Al3O4 (Fd-3m)

This crystal was modelled from Fe3O4 (Fd-3m) by replacing Fe by Al.

Quantum ESPRESSO relaxed the cell in PBEsol, with GBRV 1.5 ultrasoft PBEsol pseudopotentials, cutoffs of 40 Ry for the orbitals and 320 Ry for the density, and Gaussian smearing of 0.1 eV. A copy was also relaxed with the machine-learned potential PET-OMat-S.

Computing times, on virtual CPUs of a shared server
Method | k-points | One run
PBEsol (Quantum ESPRESSO) | 6×6×6 | 68 s on 2 CPUs
PET-OMat-S | n/a | under 1 s on 1 CPU
One run is the wall time to compute the 14-atom cell from scratch, at fixed geometry with those k-points, plus any analysis of its bands, orbitals and charges, which differs between methods.

A machine-learned potential finds that this structure, once disturbed, distorts and gains at least 86 meV per atom. The density of states is a broadened average over interpolated bands, and can be 20% or more from the value at the Fermi level itself. The orbitals' densities at the program's own Fermi level add up to more than the PBEsol density of states. Two such values in three are over 10% too low, and some by half.

The crystal is cubic (Fd-3m). Its primitive cell in POSCAR format:
Al3O4
1.0
0 4.0899 4.0899
4.0899 0 4.0899
4.0899 4.0899 0
O Al
8 6
Direct
0.3623 0.913 0.3623
0.8877 0.8877 0.337
0.8877 0.8877 0.8877
0.3623 0.3623 0.913
0.337 0.8877 0.8877
0.3623 0.3623 0.3623
0.8877 0.337 0.8877
0.913 0.3623 0.3623
0.5 0.5 0.5
0.125 0.125 0.625
0.125 0.125 0.125
0.75 0.75 0.75
0.625 0.125 0.125
0.125 0.625 0.125

Property | PBEsol | PET-OMat-S
Formation energy (eV/atom) | −2.622 | n/a
Volume per atom (Å³) | 9.77 | 9.93
Density of states within 0.4 eV of E_F (states/eV per atom) | 0.24 | n/a

It has no band gap in PBEsol.

At 0 K, PET-OMat-S finds it unstable, with imaginary vibration at the zone centre (down to 50i cm⁻¹).